Crystal record: HfSn3Zr4C2 (Fmmm)

HfSn3Zr4C2 was built from Hf2Zr2N (P4/mmm) by replacing 75% of the Hf by Ti in an ordered pattern, then replacing Ti by Sn, then replacing N by C.

r2SCAN: meta-GGA DFT (our DFT code), gave the structure
PBEsol: plane-wave DFT (our DFT code), relaxed for itself
MACE-MPA-0: machine-learned potential, relaxed for itself
mBEEF: meta-GGA DFT (VASP), relaxed for itself

Computing times, on virtual CPUs of a shared AMD EPYC server
Method | k-points | One run
r2SCAN (our DFT code) | 7×7×7 | 81 s on 1 CPU
PBEsol (our DFT code) | 7×7×7 | 51 s on 1 CPU
r2SCAN (our DFT code, second run) | 7×7×7 | 71 s on 1 CPU
mBEEF (VASP) | 7×7×7 | not given
MACE-MPA-0 | n/a | under 1 s on 1 CPU
One run is the wall time to compute the 10-atom cell from scratch, at fixed geometry with those k-points, plus any analysis of its bands, orbitals and charges, which differs between methods.

A machine-learned potential finds that this structure, once disturbed, distorts and gains at least 407 meV per atom. The formation energy's elemental references include diamond-cubic C. mBEEF is a meta-GGA that was fitted to molecules, solids and adsorption together. The density of states is a broadened average over interpolated bands, and can be 20% or more from the value at the Fermi level itself.

data_HfSn3Zr4C2
_symmetry_space_group_name_H-M 'Fmmm'
_symmetry_Int_Tables_number 69
_cell_length_a 8.663
_cell_length_b 8.948
_cell_length_c 10.274
_cell_angle_alpha 90
_cell_angle_beta 90
_cell_angle_gamma 90
loop_
_atom_site_label
_atom_site_fract_x
_atom_site_fract_y
_atom_site_fract_z
C1 0.2557 0 0
Zr1 0.25 0.25 0
Zr2 0 0.25 0.25
Sn1 0.25 0 0.25
Sn2 0 0 0
Hf1 0 0 0.5

Property | r2SCAN | PBEsol | MACE-MPA-0 | mBEEF
Formation energy (eV/atom) | 0.051 | 0.040 | 0.015 | 0.036
Volume per atom (Å³) | 19.91 | 19.31 | 19.83 | 19.49
Bulk modulus (GPa) | n/a | 111 | 96 | n/a
Density of states at E_F (states/eV per atom) | 0.72 | 0.79 | n/a | 0.77
Shear modulus (GPa) | n/a | 28 | 36 | n/a
Debye temperature from elasticity (K) | n/a | 235 | 267 | n/a

It has no band gap in r2SCAN, and the states at the Fermi level are mainly Zr d.

At 0 K, r2SCAN finds it unstable, with imaginary vibration at the zone centre (down to 183i cm⁻¹). In r2SCAN it is unstable against its elements.